Relaxed structures: Sn2ZrS3Se3

In Sn2ZrS3Se3 at 2 GPa, every Zr atom was replaced by Ti, Nb or Pt. Each began in the structure of Sn2ZrS3Se3, and the atoms and the lattice relaxed at 2 GPa within its symmetry.

Sn2ZrS3Se3 (P3m1), at 2 GPa, relaxed in LDA (VASP):
{"group": "P3m1", "cell": {"a": 3.669, "c": 16.844}, "sites": [["S", "1b", "1/3", "2/3", 0.0847], ["S", "1c", "2/3", "1/3", 0.5838], ["S", "1c", "2/3", "1/3", 0.9125], ["Se", "1b", "1/3", "2/3", 0.4265], ["Se", "1b", "1/3", "2/3", 0.7621], ["Se", "1c", "2/3", "1/3", 0.2351], ["Sn", "1a", 0, 0, 0.3309], ["Sn", "1a", 0, 0, 0.9985], ["Zr", "1a", 0, 0, 0.666]]}

Sn2ZrS3Se3 (P3m1), at 2 GPa, relaxed in BEEF-vdW (VASP):
{"group": "P3m1", "cell": {"a": 3.754, "c": 17.929}, "sites": [["S", "1b", "1/3", "2/3", 0.0793], ["S", "1c", "2/3", "1/3", 0.5883], ["S", "1c", "2/3", "1/3", 0.9169], ["Se", "1b", "1/3", "2/3", 0.423], ["Se", "1b", "1/3", "2/3", 0.7562], ["Se", "1c", "2/3", "1/3", 0.241], ["Sn", "1a", 0, 0, 0.332], ["Sn", "1a", 0, 0, 0.998], ["Zr", "1a", 0, 0, 0.6653]]}

Sn2ZrS3Se3 (P3m1), at 2 GPa, relaxed in sX-LDA (VASP):
{"group": "P3m1", "cell": {"a": 3.683, "c": 17.148}, "sites": [["S", "1b", "1/3", "2/3", 0.0814], ["S", "1c", "2/3", "1/3", 0.585], ["S", "1c", "2/3", "1/3", 0.9154], ["Se", "1b", "1/3", "2/3", 0.4238], ["Se", "1b", "1/3", "2/3", 0.7588], ["Se", "1c", "2/3", "1/3", 0.2397], ["Sn", "1a", 0, 0, 0.3318], ["Sn", "1a", 0, 0, 0.9983], ["Zr", "1a", 0, 0, 0.6657]]}

Sn2ZrS3Se3 (P3m1), at 2 GPa, relaxed in optB88-vdW (CP2K):
{"group": "P3m1", "cell": {"a": 3.778, "c": 17.361}, "sites": [["S", "1b", "1/3", "2/3", 0.0838], ["S", "1c", "2/3", "1/3", 0.586], ["S", "1c", "2/3", "1/3", 0.914], ["Se", "1b", "1/3", "2/3", 0.4253], ["Se", "1b", "1/3", "2/3", 0.759], ["Se", "1c", "2/3", "1/3", 0.2367], ["Sn", "1a", 0, 0, 0.331], ["Sn", "1a", 0, 0, 0.9988], ["Zr", "1a", 0, 0, 0.6654]]}

Sn2TiS3Se3 (P3m1), at 2 GPa, relaxed in r2SCAN+D3(BJ) (our DFT code):
{"group": "P3m1", "cell": {"a": 3.635, "c": 17.369}, "sites": [["S", "1b", "1/3", "2/3", 0.079], ["S", "1c", "2/3", "1/3", 0.592], ["S", "1c", "2/3", "1/3", 0.9107], ["Se", "1b", "1/3", "2/3", 0.4298], ["Se", "1b", "1/3", "2/3", 0.751], ["Se", "1c", "2/3", "1/3", 0.2428], ["Sn", "1a", 0, 0, 0.3363], ["Sn", "1a", 0, 0, 0.9948], ["Ti", "1a", 0, 0, 0.6638]]}

Sn2TiS3Se3 (P3m1), at 2 GPa, relaxed in rVV10 (our DFT code):
{"group": "P3m1", "cell": {"a": 3.706, "c": 17.264}, "sites": [["S", "1b", "1/3", "2/3", 0.0812], ["S", "1c", "2/3", "1/3", 0.5923], ["S", "1c", "2/3", "1/3", 0.9081], ["Se", "1b", "1/3", "2/3", 0.432], ["Se", "1b", "1/3", "2/3", 0.7533], ["Se", "1c", "2/3", "1/3", 0.239], ["Sn", "1a", 0, 0, 0.3356], ["Sn", "1a", 0, 0, 0.9946], ["Ti", "1a", 0, 0, 0.6639]]}

Sn2TiS3Se3 (P3m1), at 2 GPa, relaxed in LDA (VASP):
{"group": "P3m1", "cell": {"a": 3.597, "c": 16.709}, "sites": [["S", "1b", "1/3", "2/3", 0.082], ["S", "1c", "2/3", "1/3", 0.5906], ["S", "1c", "2/3", "1/3", 0.905], ["Se", "1b", "1/3", "2/3", 0.4345], ["Se", "1b", "1/3", "2/3", 0.7552], ["Se", "1c", "2/3", "1/3", 0.2381], ["Sn", "1a", 0, 0, 0.3364], ["Sn", "1a", 0, 0, 0.9934], ["Ti", "1a", 0, 0, 0.6648]]}

Sn2TiS3Se3 (P3m1), at 2 GPa, relaxed in BEEF-vdW (VASP):
{"group": "P3m1", "cell": {"a": 3.685, "c": 17.828}, "sites": [["S", "1b", "1/3", "2/3", 0.0778], ["S", "1c", "2/3", "1/3", 0.5939], ["S", "1c", "2/3", "1/3", 0.9117], ["Se", "1b", "1/3", "2/3", 0.4293], ["Se", "1b", "1/3", "2/3", 0.7495], ["Se", "1c", "2/3", "1/3", 0.2436], ["Sn", "1a", 0, 0, 0.3364], ["Sn", "1a", 0, 0, 0.9947], ["Ti", "1a", 0, 0, 0.663]]}

Sn2TiS3Se3 (P3m1), at 2 GPa, relaxed in HSE06+D3(BJ) (our DFT code):
{"group": "P3m1", "cell": {"a": 3.591, "c": 16.908}, "sites": [["S", "1b", "1/3", "2/3", 0.0809], ["S", "1c", "2/3", "1/3", 0.5899], ["S", "1c", "2/3", "1/3", 0.9087], ["Se", "1b", "1/3", "2/3", 0.4319], ["Se", "1b", "1/3", "2/3", 0.7531], ["Se", "1c", "2/3", "1/3", 0.2405], ["Sn", "1a", 0, 0, 0.3362], ["Sn", "1a", 0, 0, 0.9948], ["Ti", "1a", 0, 0, 0.6641]]}

Sn2TiS3Se3 (P3m1), at 2 GPa, relaxed in sX-LDA (VASP):
{"group": "P3m1", "cell": {"a": 3.606, "c": 17.094}, "sites": [["S", "1b", "1/3", "2/3", 0.0799], ["S", "1c", "2/3", "1/3", 0.5919], ["S", "1c", "2/3", "1/3", 0.91], ["Se", "1b", "1/3", "2/3", 0.4298], ["Se", "1b", "1/3", "2/3", 0.751], ["Se", "1c", "2/3", "1/3", 0.2419], ["Sn", "1a", 0, 0, 0.3359], ["Sn", "1a", 0, 0, 0.9949], ["Ti", "1a", 0, 0, 0.6646]]}

Sn2TiS3Se3 (P3m1), at 2 GPa, relaxed in optB88-vdW (CP2K):
{"group": "P3m1", "cell": {"a": 3.71, "c": 17.263}, "sites": [["S", "1b", "1/3", "2/3", 0.0813], ["S", "1c", "2/3", "1/3", 0.593], ["S", "1c", "2/3", "1/3", 0.9079], ["Se", "1b", "1/3", "2/3", 0.4317], ["Se", "1b", "1/3", "2/3", 0.7526], ["Se", "1c", "2/3", "1/3", 0.2395], ["Sn", "1a", 0, 0, 0.3356], ["Sn", "1a", 0, 0, 0.9945], ["Ti", "1a", 0, 0, 0.6641]]}

Sn2NbS3Se3 (P3m1), at 2 GPa, relaxed in r2SCAN+D3(BJ) (our DFT code):
{"group": "P3m1", "cell": {"a": 3.618, "c": 17.516}, "sites": [["Nb", "1a", 0, 0, 0.6648], ["S", "1b", "1/3", "2/3", 0.0795], ["S", "1c", "2/3", "1/3", 0.5854], ["S", "1c", "2/3", "1/3", 0.9117], ["Se", "1b", "1/3", "2/3", 0.4287], ["Se", "1b", "1/3", "2/3", 0.7559], ["Se", "1c", "2/3", "1/3", 0.2425], ["Sn", "1a", 0, 0, 0.3357], ["Sn", "1a", 0, 0, 0.9957]]}

Sn2NbS3Se3 (P3m1), at 2 GPa, relaxed in rVV10 (our DFT code):
{"group": "P3m1", "cell": {"a": 3.687, "c": 17.452}, "sites": [["Nb", "1a", 0, 0, 0.6652], ["S", "1b", "1/3", "2/3", 0.0818], ["S", "1c", "2/3", "1/3", 0.5852], ["S", "1c", "2/3", "1/3", 0.9096], ["Se", "1b", "1/3", "2/3", 0.4307], ["Se", "1b", "1/3", "2/3", 0.758], ["Se", "1c", "2/3", "1/3", 0.2389], ["Sn", "1a", 0, 0, 0.3349], ["Sn", "1a", 0, 0, 0.9958]]}

Sn2NbS3Se3 (P3m1), at 2 GPa, relaxed in LDA (VASP):
{"group": "P3m1", "cell": {"a": 3.575, "c": 16.927}, "sites": [["Nb", "1a", 0, 0, 0.6655], ["S", "1b", "1/3", "2/3", 0.0825], ["S", "1c", "2/3", "1/3", 0.5831], ["S", "1c", "2/3", "1/3", 0.9066], ["Se", "1b", "1/3", "2/3", 0.4333], ["Se", "1b", "1/3", "2/3", 0.76], ["Se", "1c", "2/3", "1/3", 0.2385], ["Sn", "1a", 0, 0, 0.336], ["Sn", "1a", 0, 0, 0.9947]]}

Sn2NbS3Se3 (P3m1), at 2 GPa, relaxed in BEEF-vdW (VASP):
{"group": "P3m1", "cell": {"a": 3.662, "c": 17.974}, "sites": [["Nb", "1a", 0, 0, 0.6646], ["S", "1b", "1/3", "2/3", 0.078], ["S", "1c", "2/3", "1/3", 0.5874], ["S", "1c", "2/3", "1/3", 0.9123], ["Se", "1b", "1/3", "2/3", 0.4285], ["Se", "1b", "1/3", "2/3", 0.7544], ["Se", "1c", "2/3", "1/3", 0.2434], ["Sn", "1a", 0, 0, 0.336], ["Sn", "1a", 0, 0, 0.9953]]}

Sn2NbS3Se3 (P3m1), at 2 GPa, relaxed in HSE06+D3(BJ) (our DFT code):
{"group": "P3m1", "cell": {"a": 3.564, "c": 17.034}, "sites": [["Nb", "1a", 0, 0, 0.665], ["S", "1b", "1/3", "2/3", 0.0812], ["S", "1c", "2/3", "1/3", 0.5828], ["S", "1c", "2/3", "1/3", 0.909], ["Se", "1b", "1/3", "2/3", 0.4316], ["Se", "1b", "1/3", "2/3", 0.7587], ["Se", "1c", "2/3", "1/3", 0.2404], ["Sn", "1a", 0, 0, 0.3361], ["Sn", "1a", 0, 0, 0.9952]]}

Sn2NbS3Se3 (P3m1), at 2 GPa, relaxed in optB88-vdW (CP2K):
{"group": "P3m1", "cell": {"a": 3.692, "c": 17.461}, "sites": [["Nb", "1a", 0, 0, 0.6652], ["S", "1b", "1/3", "2/3", 0.0819], ["S", "1c", "2/3", "1/3", 0.5857], ["S", "1c", "2/3", "1/3", 0.9096], ["Se", "1b", "1/3", "2/3", 0.4301], ["Se", "1b", "1/3", "2/3", 0.7574], ["Se", "1c", "2/3", "1/3", 0.2394], ["Sn", "1a", 0, 0, 0.3348], ["Sn", "1a", 0, 0, 0.9959]]}

Sn2PtS3Se3 (P3m1), at 2 GPa, relaxed in r2SCAN+D3(BJ) (our DFT code):
{"group": "P3m1", "cell": {"a": 3.686, "c": 16.627}, "sites": [["Pt", "1a", 0, 0, 0.6659], ["S", "1b", "1/3", "2/3", 0.0765], ["S", "1c", "2/3", "1/3", 0.5956], ["S", "1c", "2/3", "1/3", 0.9027], ["Se", "1b", "1/3", "2/3", 0.4386], ["Se", "1b", "1/3", "2/3", 0.7432], ["Se", "1c", "2/3", "1/3", 0.2453], ["Sn", "1a", 0, 0, 0.3422], ["Sn", "1a", 0, 0, 0.9899]]}

Sn2PtS3Se3 (P3m1), at 2 GPa, relaxed in rVV10 (our DFT code):
{"group": "P3m1", "cell": {"a": 3.781, "c": 16.278}, "sites": [["Pt", "1a", 0, 0, 0.6667], ["S", "1b", "1/3", "2/3", 0.079], ["S", "1c", "2/3", "1/3", 0.5943], ["S", "1c", "2/3", "1/3", 0.8978], ["Se", "1b", "1/3", "2/3", 0.4432], ["Se", "1b", "1/3", "2/3", 0.7465], ["Se", "1c", "2/3", "1/3", 0.2412], ["Sn", "1a", 0, 0, 0.3424], ["Sn", "1a", 0, 0, 0.9889]]}

Sn2PtS3Se3 (P3m1), at 2 GPa, relaxed in LDA (VASP):
{"group": "P3m1", "cell": {"a": 3.694, "c": 15.536}, "sites": [["Pt", "1a", 0, 0, 0.6669], ["S", "1b", "1/3", "2/3", 0.079], ["S", "1c", "2/3", "1/3", 0.5938], ["S", "1c", "2/3", "1/3", 0.8925], ["Se", "1b", "1/3", "2/3", 0.448], ["Se", "1b", "1/3", "2/3", 0.7478], ["Se", "1c", "2/3", "1/3", 0.241], ["Sn", "1a", 0, 0, 0.3447], ["Sn", "1a", 0, 0, 0.9863]]}

Sn2PtS3Se3 (P3m1), at 2 GPa, relaxed in BEEF-vdW (VASP):
{"group": "P3m1", "cell": {"a": 3.744, "c": 17.031}, "sites": [["Pt", "1a", 0, 0, 0.6661], ["S", "1b", "1/3", "2/3", 0.0754], ["S", "1c", "2/3", "1/3", 0.597], ["S", "1c", "2/3", "1/3", 0.9036], ["Se", "1b", "1/3", "2/3", 0.438], ["Se", "1b", "1/3", "2/3", 0.7424], ["Se", "1c", "2/3", "1/3", 0.2457], ["Sn", "1a", 0, 0, 0.342], ["Sn", "1a", 0, 0, 0.9898]]}

Sn2PtS3Se3 (P3m1), at 2 GPa, relaxed in HSE06+D3(BJ) (our DFT code):
{"group": "P3m1", "cell": {"a": 3.654, "c": 16.016}, "sites": [["Pt", "1a", 0, 0, 0.6661], ["S", "1b", "1/3", "2/3", 0.0776], ["S", "1c", "2/3", "1/3", 0.5941], ["S", "1c", "2/3", "1/3", 0.8988], ["Se", "1b", "1/3", "2/3", 0.4426], ["Se", "1b", "1/3", "2/3", 0.7454], ["Se", "1c", "2/3", "1/3", 0.2434], ["Sn", "1a", 0, 0, 0.3434], ["Sn", "1a", 0, 0, 0.9885]]}

Sn2PtS3Se3 (P3m1), at 2 GPa, relaxed in sX-LDA (VASP):
{"group": "P3m1", "cell": {"a": 3.661, "c": 16.152}, "sites": [["Pt", "1a", 0, 0, 0.6663], ["S", "1b", "1/3", "2/3", 0.0762], ["S", "1c", "2/3", "1/3", 0.5957], ["S", "1c", "2/3", "1/3", 0.8985], ["Se", "1b", "1/3", "2/3", 0.4425], ["Se", "1b", "1/3", "2/3", 0.7431], ["Se", "1c", "2/3", "1/3", 0.2458], ["Sn", "1a", 0, 0, 0.3443], ["Sn", "1a", 0, 0, 0.9877]]}

Sn2PtS3Se3 (P3m1), at 2 GPa, relaxed in optB88-vdW (CP2K):
{"group": "P3m1", "cell": {"a": 3.78, "c": 16.334}, "sites": [["Pt", "1a", 0, 0, 0.6664], ["S", "1b", "1/3", "2/3", 0.0792], ["S", "1c", "2/3", "1/3", 0.5949], ["S", "1c", "2/3", "1/3", 0.898], ["Se", "1b", "1/3", "2/3", 0.4425], ["Se", "1b", "1/3", "2/3", 0.7458], ["Se", "1c", "2/3", "1/3", 0.2418], ["Sn", "1a", 0, 0, 0.3424], ["Sn", "1a", 0, 0, 0.989]]}
